Relaxed structures: Fe4Co

Films of Fe4Co with (100) faces were cut to different thicknesses. Each has the bulk's composition, and bare surfaces. Indices refer to the conventional cell of the ordered crystal (C2/m). On the cubic axes of the simpler crystal in which Fe and Co aren't told apart, (100) is of the type {211}. The in-plane lattice was held at the bulk's, and all atoms relaxed.

The (100) surface of Fe4Co (C2/m), 5.7 Å film, spin-polarized, relaxed in PBEsol (VASP):
5
Lattice="3.9562 0 0 0 2.4293 0 0 0 17.5686" pbc="T T F"
Fe 0 2.311 6.559
Fe 1.978 0.839 7.613
Co 0 1.623 8.784
Fe 1.978 2.407 9.956
Fe 0 0.935 11.01

The (100) surface of Fe4Co (C2/m), 11.4 Å film, spin-polarized, relaxed in PBEsol (VASP):
10
Lattice="3.9562 0 0 0 2.4293 0 0 0 23.2795" pbc="T T F"
Fe 0 2.311 6.573
Fe 1.978 0.84 7.603
Co 0 1.627 8.782
Fe 1.978 0.008 9.908
Fe 0 0.819 11.08
Fe 1.978 1.62 12.2
Fe 0 0.002 13.371
Co 1.978 0.812 14.497
Fe 0 1.599 15.677
Fe 1.978 0.128 16.706

The (100) surface of Fe4Co (C2/m), 17.1 Å film, spin-polarized, relaxed in PBEsol (VASP):
15
Lattice="3.9562 0 0 0 2.4293 0 0 0 28.9904" pbc="T T F"
Fe 0 2.306 6.573
Fe 1.978 0.833 7.604
Co 0 1.626 8.781
Fe 1.978 0.008 9.907
Fe 0 0.817 11.075
Fe 1.978 1.617 12.206
Fe 0 0.009 13.358
Co 1.978 0.816 14.495
Fe 0 1.624 15.633
Fe 1.978 0.015 16.785
Fe 0 0.815 17.915
Fe 1.978 1.625 19.083
Co 0 0.006 20.209
Fe 1.978 0.799 21.387
Fe 0 1.756 22.418
